Relaxed structures: K2TaNbO6

In K2TaNbO6, every Nb atom was replaced by V, Sb or Bi. Each began in the structure of K2TaNbO6, and the atoms and the lattice relaxed within its symmetry.

K2TaBiO6 (Pm), held on the lattice of K2TaNbO6, relaxed in PBEsol:
{"group": "Pm", "cell": {"a": 3.979, "b": 7.957, "c": 4.018, "beta": 90.01}, "sites": [["Bi", "1b", 0, 0.5, 0.0134], ["K", "2c", 0.5, 0.2452, 0.5121], ["O", "1a", 0.5, 0, 0.0147], ["O", "1a", 0, 0, 0.5145], ["O", "1b", 0, 0.5, 0.5135], ["O", "1b", 0.5, 0.5, 0.0123], ["O", "2c", 0, 0.2419, 0.0146], ["Ta", "1a", 0, 0, 0.0086]]}
